Relaxed structures: Ge9Si2C

One point defect at a time was put into Ge9Si2C: Ge vacancy (site 2 of 9); Ge vacancy (site 7 of 9). The perfect cell has 48 atoms. Its lattice was held, and the atoms relaxed.

Ge9Si2C (P3m1), relaxed in PBEsol:
{"group": "P3m1", "cell": {"a": 3.848, "c": 19.119}, "sites": [["C", "1a", 0, 0, 0.689], ["Ge", "1a", 0, 0, 0.0179], ["Ge", "1a", 0, 0, 0.3622], ["Ge", "1a", 0, 0, 0.7938], ["Ge", "1b", "1/3", "2/3", 0.1868], ["Ge", "1b", "1/3", "2/3", 0.315], ["Ge", "1b", "1/3", "2/3", 0.5309], ["Ge", "1b", "1/3", "2/3", 0.6601], ["Ge", "1b", "1/3", "2/3", 0.8429], ["Ge", "1b", "1/3", "2/3", 0.9702], ["Si", "1a", 0, 0, 0.1434], ["Si", "1a", 0, 0, 0.4878]]}

A neutral Ge vacancy (site 2 of 9) in Ge9Si2C (P3m1), 48-atom cell, relaxed in r2SCAN:
{"group": "P3m1", "cell": {"a": 7.711, "c": 19.126}, "sites": [["C", "1a", 0, 0, 0.6892], ["C", "3d", 0.5003, 0.0006, 0.69], ["Ge", "1a", 0, 0, 0.0198], ["Ge", "1a", 0, 0, 0.3608], ["Ge", "1a", 0, 0, 0.7943], ["Ge", "1b", "1/3", "2/3", 0.2925], ["Ge", "1b", "1/3", "2/3", 0.5303], ["Ge", "1b", "1/3", "2/3", 0.6593], ["Ge", "1b", "1/3", "2/3", 0.8445], ["Ge", "1b", "1/3", "2/3", 0.972], ["Ge", "3d", 0.0158, 0.5079, 0.3585], ["Ge", "3d", 0.3326, 0.1663, 0.8449], ["Ge", "3d", 0.3335, 0.1667, 0.9728], ["Ge", "3d", 0.3341, 0.1671, 0.6583], ["Ge", "3d", 0.3341, 0.1671, 0.1878], ["Ge", "3d", 0.3346, 0.1673, 0.5284], ["Ge", "3d", 0.3366, 0.1683, 0.316], ["Ge", "3d", 0.5001, 0.0002, 0.0217], ["Ge", "3d", 0.5003, 0.0005, 0.7951], ["Si", "1a", 0, 0, 0.1456], ["Si", "1a", 0, 0, 0.4866], ["Si", "3d", 0.0026, 0.5013, 0.4853], ["Si", "3d", 0.0164, 0.5082, 0.1473]]}

A neutral Ge vacancy (site 2 of 9) in Ge9Si2C (P3m1), 48-atom cell, relaxed in PBEsol:
{"group": "P3m1", "cell": {"a": 7.697, "c": 19.119}, "sites": [["C", "1c", "2/3", "1/3", 0.6892], ["C", "3d", 0.1675, 0.3349, 0.6896], ["Ge", "1a", 0, 0, 0.2799], ["Ge", "1a", 0, 0, 0.5312], ["Ge", "1a", 0, 0, 0.6605], ["Ge", "1a", 0, 0, 0.8438], ["Ge", "1a", 0, 0, 0.971], ["Ge", "1c", "2/3", "1/3", 0.0213], ["Ge", "1c", "2/3", "1/3", 0.3602], ["Ge", "1c", "2/3", "1/3", 0.7944], ["Ge", "3d", 0.0014, 0.5007, 0.6591], ["Ge", "3d", 0.0014, 0.5007, 0.5284], ["Ge", "3d", 0.0014, 0.5007, 0.9745], ["Ge", "3d", 0.0049, 0.5024, 0.3143], ["Ge", "3d", 0.0059, 0.503, 0.1857], ["Ge", "3d", 0.1549, 0.3097, 0.3577], ["Ge", "3d", 0.1652, 0.3305, 0.0244], ["Ge", "3d", 0.1674, 0.3348, 0.7946], ["Ge", "3d", 0.5002, 0.0003, 0.8461], ["Si", "1c", "2/3", "1/3", 0.1472], ["Si", "1c", "2/3", "1/3", 0.486], ["Si", "3d", 0.1459, 0.2917, 0.1505], ["Si", "3d", 0.165, 0.33, 0.4846]]}

A neutral Ge vacancy (site 7 of 9) in Ge9Si2C (P3m1), 48-atom cell, relaxed in r2SCAN:
{"group": "P3m1", "cell": {"a": 7.711, "c": 19.126}, "sites": [["C", "1c", "2/3", "1/3", 0.6897], ["C", "3d", 0.1752, 0.3504, 0.6915], ["Ge", "1a", 0, 0, 0.1872], ["Ge", "1a", 0, 0, 0.315], ["Ge", "1a", 0, 0, 0.532], ["Ge", "1a", 0, 0, 0.6636], ["Ge", "1a", 0, 0, 0.9467], ["Ge", "1c", "2/3", "1/3", 0.0183], ["Ge", "1c", "2/3", "1/3", 0.3607], ["Ge", "1c", "2/3", "1/3", 0.7943], ["Ge", "3d", 0.0009, 0.5004, 0.3142], ["Ge", "3d", 0.0014, 0.5007, 0.1857], ["Ge", "3d", 0.0041, 0.502, 0.6592], ["Ge", "3d", 0.0053, 0.5027, 0.9753], ["Ge", "3d", 0.1559, 0.3117, 0.0159], ["Ge", "3d", 0.1666, 0.3331, 0.3621], ["Ge", "3d", 0.1777, 0.3553, 0.7947], ["Ge", "3d", 0.5005, 0.001, 0.5301], ["Ge", "3d", 0.5042, 0.0083, 0.8478], ["Si", "1c", "2/3", "1/3", 0.1437], ["Si", "1c", "2/3", "1/3", 0.4866], ["Si", "3d", 0.1656, 0.3312, 0.1418], ["Si", "3d", 0.1666, 0.3332, 0.488]]}

A neutral Ge vacancy (site 7 of 9) in Ge9Si2C (P3m1), 48-atom cell, relaxed in PBEsol:
{"group": "P3m1", "cell": {"a": 7.697, "c": 19.119}, "sites": [["C", "1c", "2/3", "1/3", 0.6892], ["C", "3d", 0.176, 0.3521, 0.6914], ["Ge", "1a", 0, 0, 0.188], ["Ge", "1a", 0, 0, 0.3154], ["Ge", "1a", 0, 0, 0.5328], ["Ge", "1a", 0, 0, 0.6648], ["Ge", "1a", 0, 0, 0.9405], ["Ge", "1c", "2/3", "1/3", 0.0181], ["Ge", "1c", "2/3", "1/3", 0.361], ["Ge", "1c", "2/3", "1/3", 0.7934], ["Ge", "3d", 0.0011, 0.5005, 0.3137], ["Ge", "3d", 0.0018, 0.5009, 0.1851], ["Ge", "3d", 0.0057, 0.5028, 0.6604], ["Ge", "3d", 0.0069, 0.5034, 0.9758], ["Ge", "3d", 0.1528, 0.3056, 0.0151], ["Ge", "3d", 0.1668, 0.3335, 0.3627], ["Ge", "3d", 0.1772, 0.3545, 0.7946], ["Ge", "3d", 0.5004, 0.0008, 0.5311], ["Ge", "3d", 0.5047, 0.0095, 0.8483], ["Si", "1c", "2/3", "1/3", 0.1433], ["Si", "1c", "2/3", "1/3", 0.4869], ["Si", "3d", 0.1648, 0.3297, 0.1411], ["Si", "3d", 0.1665, 0.3331, 0.4886]]}
